Relaxed structures: Lu2Si2O7

In Lu2Si2O7, every Si atom was replaced by Ge or Sn. Each began in the structure of Lu2Si2O7, and the atoms and the lattice relaxed within its symmetry.

Lu2Si2O7 (Fd-3m), relaxed in vdW-DF2 (VASP):
{"group": "Fd-3m", "origin": 2, "cell": {"a": 9.746}, "sites": [["Lu", "16c", 0, 0, 0], ["O", "8a", 0.125, 0.125, 0.125], ["O", "48f", 0.0714, 0.375, 0.875], ["Si", "16d", 0, 0, 0.5]]}

Lu2Ge2O7 (Fd-3m), relaxed in vdW-DF2 (VASP):
{"group": "Fd-3m", "origin": 2, "cell": {"a": 10.111}, "sites": [["Ge", "16d", 0, 0, 0.5], ["Lu", "16c", 0, 0, 0], ["O", "8a", 0.125, 0.125, 0.125], ["O", "48f", 0.0802, 0.375, 0.875]]}

Lu2Ge2O7 (Fd-3m), relaxed in r2SCAN+rVV10 (our DFT code):
{"group": "Fd-3m", "origin": 2, "cell": {"a": 9.79}, "sites": [["Ge", "16d", 0, 0, 0.5], ["Lu", "16c", 0, 0, 0], ["O", "8a", 0.125, 0.125, 0.125], ["O", "48f", 0.0783, 0.375, 0.875]]}

Lu2Sn2O7 (Fd-3m), relaxed in vdW-DF2 (VASP):
{"group": "Fd-3m", "origin": 2, "cell": {"a": 10.58}, "sites": [["Lu", "16c", 0, 0, 0], ["O", "8a", 0.125, 0.125, 0.125], ["O", "48f", 0.0914, 0.375, 0.875], ["Sn", "16d", 0, 0, 0.5]]}

Lu2Ge2O7 (Fd-3m), held on the lattice of Lu2Si2O7, relaxed in r2SCAN (our DFT code):
{"group": "Fd-3m", "origin": 2, "cell": {"a": 9.511}, "sites": [["Ge", "16d", 0, 0, 0.5], ["Lu", "16c", 0, 0, 0], ["O", "8a", 0.125, 0.125, 0.125], ["O", "48f", 0.079, 0.375, 0.875]]}

Lu2Ge2O7 (Fd-3m), held on the lattice of Lu2Si2O7, relaxed in PBEsol (our DFT code):
{"group": "Fd-3m", "origin": 2, "cell": {"a": 9.507}, "sites": [["Ge", "16d", 0, 0, 0.5], ["Lu", "16c", 0, 0, 0], ["O", "8a", 0.125, 0.125, 0.125], ["O", "48f", 0.0803, 0.375, 0.875]]}

Lu2Ge2O7 (Fd-3m), held on the lattice of Lu2Si2O7, relaxed in vdW-DF2 (VASP):
{"group": "Fd-3m", "origin": 2, "cell": {"a": 9.746}, "sites": [["Ge", "16d", 0, 0, 0.5], ["Lu", "16c", 0, 0, 0], ["O", "8a", 0.125, 0.125, 0.125], ["O", "48f", 0.0804, 0.375, 0.875]]}

Lu2Ge2O7 (Fd-3m), held on the lattice of Lu2Si2O7, relaxed in r2SCAN+rVV10 (our DFT code):
{"group": "Fd-3m", "origin": 2, "cell": {"a": 9.491}, "sites": [["Ge", "16d", 0, 0, 0.5], ["Lu", "16c", 0, 0, 0], ["O", "8a", 0.125, 0.125, 0.125], ["O", "48f", 0.0791, 0.375, 0.875]]}
